Relaxed structures: Sc2Rh5GaB2

One point defect at a time was put into Sc2Rh5GaB2: B-on-Ga antisite; Ga-on-Rh antisite (14-fold site). The perfect cell has 40 atoms. Its lattice was held, and the atoms relaxed.

Sc2Rh5GaB2 (P4/mbm), relaxed in r2SCAN:
{"group": "P4/mbm", "cell": {"a": 9.255, "c": 3.061}, "sites": [["B", "4g", 0.1249, 0.3751, 0], ["Ga", "2a", 0, 0, 0], ["Rh", "2c", 0, 0.5, 0.5], ["Rh", "8j", 0.071, 0.2164, 0.5], ["Sc", "4g", 0.1746, 0.6746, 0]]}

Sc2Rh5GaB2 (P4/mbm), relaxed in PBEsol:
{"group": "P4/mbm", "cell": {"a": 9.205, "c": 3.045}, "sites": [["B", "4g", 0.1247, 0.3753, 0], ["Ga", "2a", 0, 0, 0], ["Rh", "2c", 0, 0.5, 0.5], ["Rh", "8j", 0.0707, 0.2161, 0.5], ["Sc", "4g", 0.1747, 0.6747, 0]]}

A neutral B-on-Ga antisite in Sc2Rh5GaB2 (P4/mbm), 40-atom cell, relaxed in r2SCAN:
{"group": "P4/m", "cell": {"a": 9.255, "c": 6.121}, "sites": [["B", "1a", 0, 0, 0], ["B", "4j", 0.124, 0.3739, 0], ["B", "4k", 0.122, 0.3692, 0.5], ["Ga", "1b", 0, 0, 0.5], ["Ga", "1c", 0.5, 0.5, 0], ["Ga", "1d", 0.5, 0.5, 0.5], ["Rh", "4i", 0, 0.5, 0.252], ["Rh", "8l", 0.0674, 0.2102, 0.2388], ["Rh", "8l", 0.2826, 0.4256, 0.252], ["Sc", "4j", 0.1772, 0.6703, 0], ["Sc", "4k", 0.1707, 0.6796, 0.5]]}

A neutral B-on-Ga antisite in Sc2Rh5GaB2 (P4/mbm), 40-atom cell, relaxed in PBEsol:
{"group": "P4/m", "cell": {"a": 9.205, "c": 6.09}, "sites": [["B", "1a", 0, 0, 0], ["B", "4j", 0.1238, 0.3746, 0], ["B", "4k", 0.1215, 0.3688, 0.5], ["Ga", "1b", 0, 0, 0.5], ["Ga", "1c", 0.5, 0.5, 0], ["Ga", "1d", 0.5, 0.5, 0.5], ["Rh", "4i", 0, 0.5, 0.2523], ["Rh", "8l", 0.0671, 0.2098, 0.2379], ["Rh", "8l", 0.2828, 0.4259, 0.2522], ["Sc", "4j", 0.1774, 0.6703, 0], ["Sc", "4k", 0.1708, 0.6798, 0.5]]}

A neutral Ga-on-Rh antisite (14-fold site) in Sc2Rh5GaB2 (P4/mbm), 40-atom cell, relaxed in r2SCAN:
40
Lattice="0 0 6.1211 9.255 0 0 0 9.255 0" pbc="T T T"
B 5.786 1.156 0.001
Ga 4.633 4.639 0.012
B 8.099 5.776 0.005
Sc 1.621 6.255 0.002
Sc 6.252 7.642 0
Rh 7.275 0.679 1.53
Ga 0.575 1.944 1.53
Rh 5.28 2.62 1.53
Rh 2.61 3.884 1.53
Rh 9.252 4.562 1.53
Rh 6.637 5.293 1.53
Rh 3.955 6.64 1.53
Rh 8.618 7.24 1.53
Rh 1.995 8.631 1.53
Rh 4.638 9.251 1.53
Ga 4.633 4.639 3.048
B 5.786 1.156 3.059
Sc 3.036 1.608 3.074
Sc 7.582 3.039 3.077
B 1.186 3.545 3.107
B 8.099 5.776 3.055
Sc 1.621 6.255 3.059
Sc 6.252 7.642 3.061
B 3.475 8.116 3.063
Ga 9.239 9.204 3.117
Rh 7.254 0.673 4.591
Rh 0.691 2.025 4.591
Rh 5.274 2.629 4.591
Rh 2.649 3.977 4.591
Rh 9.249 4.619 4.591
Rh 6.626 5.283 4.591
Rh 3.972 6.63 4.591
Rh 8.59 7.221 4.591
Rh 2.014 8.6 4.591
Rh 4.64 9.251 4.591
Sc 3.036 1.608 6.107
Sc 7.582 3.039 6.104
B 1.186 3.545 6.075
B 3.475 8.116 6.118
Ga 9.239 9.204 6.065

A neutral Ga-on-Rh antisite (14-fold site) in Sc2Rh5GaB2 (P4/mbm), 40-atom cell, relaxed in PBEsol:
40
Lattice="0 0 6.0901 9.2048 0 0 0 9.2048 0" pbc="T T T"
B 5.752 1.149 0.001
Ga 4.608 4.614 0.011
B 8.057 5.743 0.005
Sc 1.614 6.22 0.002
Sc 6.218 7.6 0
Rh 7.235 0.669 1.523
Ga 0.57 1.932 1.523
Rh 5.25 2.608 1.523
Rh 2.602 3.875 1.523
Rh 9.203 4.541 1.523
Rh 6.599 5.261 1.523
Rh 3.939 6.602 1.523
Rh 8.572 7.202 1.523
Rh 1.982 8.582 1.523
Rh 4.61 9.201 1.523
B 5.752 1.149 3.044
Ga 4.608 4.614 3.034
B 8.057 5.743 3.04
Sc 1.614 6.22 3.043
Sc 6.218 7.6 3.045
B 3.457 8.073 3.048
Sc 3.018 1.603 3.059
Sc 7.542 3.021 3.062
B 1.177 3.526 3.088
Ga 9.188 9.153 3.098
Rh 7.216 0.668 4.568
Rh 0.684 2.012 4.568
Rh 5.244 2.617 4.568
Rh 2.637 3.958 4.568
Rh 9.198 4.594 4.568
Rh 6.588 5.252 4.568
Rh 3.953 6.593 4.568
Rh 8.544 7.183 4.568
Rh 2.001 8.557 4.568
Rh 4.614 9.203 4.568
B 1.177 3.526 6.047
Ga 9.188 9.153 6.037
Sc 3.018 1.603 6.076
Sc 7.542 3.021 6.073
B 3.457 8.073 6.088
